Relaxed structures: Ti3AlC

In Ti3AlC, every Ti atom was replaced by Sc, Mn or Fe. Each began in the structure of Ti3AlC, and the atoms and the lattice relaxed within its symmetry.

Ti3AlC (Pm-3m), relaxed in PBE (VASP):
{"group": "Pm-3m", "cell": {"a": 4.179}, "sites": [["Al", "1a", 0, 0, 0], ["C", "1b", 0.5, 0.5, 0.5], ["Ti", "3c", 0, 0.5, 0.5]]}

Sc3AlC (Pm-3m), relaxed in PBE (VASP):
{"group": "Pm-3m", "cell": {"a": 4.512}, "sites": [["Al", "1a", 0, 0, 0], ["C", "1b", 0.5, 0.5, 0.5], ["Sc", "3c", 0, 0.5, 0.5]]}

Sc3AlC (Pm-3m), relaxed in LDA (Quantum ESPRESSO):
{"group": "Pm-3m", "cell": {"a": 4.422}, "sites": [["Al", "1a", 0, 0, 0], ["C", "1b", 0.5, 0.5, 0.5], ["Sc", "3c", 0, 0.5, 0.5]]}

Mn3AlC (Pm-3m), spin-polarized, relaxed in PBE (VASP):
{"group": "Pm-3m", "cell": {"a": 3.8}, "sites": [["Al", "1a", 0, 0, 0], ["C", "1b", 0.5, 0.5, 0.5], ["Mn", "3c", 0, 0.5, 0.5]]}

Mn3AlC (Pm-3m), spin-polarized, relaxed in LDA (Quantum ESPRESSO):
{"group": "Pm-3m", "cell": {"a": 3.724}, "sites": [["Al", "1a", 0, 0, 0], ["C", "1b", 0.5, 0.5, 0.5], ["Mn", "3c", 0, 0.5, 0.5]]}

Fe3AlC (Pm-3m), spin-polarized, relaxed in PBE (VASP):
{"group": "Pm-3m", "cell": {"a": 3.753}, "sites": [["Al", "1a", 0, 0, 0], ["C", "1b", 0.5, 0.5, 0.5], ["Fe", "3c", 0, 0.5, 0.5]]}

Fe3AlC (Pm-3m), spin-polarized, relaxed in LDA (Quantum ESPRESSO) (doubtful):
{"group": "Pm-3m", "cell": {"a": 3.66}, "sites": [["Al", "1a", 0, 0, 0], ["C", "1b", 0.5, 0.5, 0.5], ["Fe", "3c", 0, 0.5, 0.5]]}

Fe3AlC (Pm-3m), held on the lattice of Ti3AlC, spin-polarized, relaxed in PBE (VASP):
{"group": "Pm-3m", "cell": {"a": 4.179}, "sites": [["Al", "1a", 0, 0, 0], ["C", "1b", 0.5, 0.5, 0.5], ["Fe", "3c", 0, 0.5, 0.5]]}

Fe3AlC (Pm-3m), held on the lattice of Ti3AlC, spin-polarized, relaxed in LDA (Quantum ESPRESSO):
{"group": "Pm-3m", "cell": {"a": 4.106}, "sites": [["Al", "1a", 0, 0, 0], ["C", "1b", 0.5, 0.5, 0.5], ["Fe", "3c", 0, 0.5, 0.5]]}
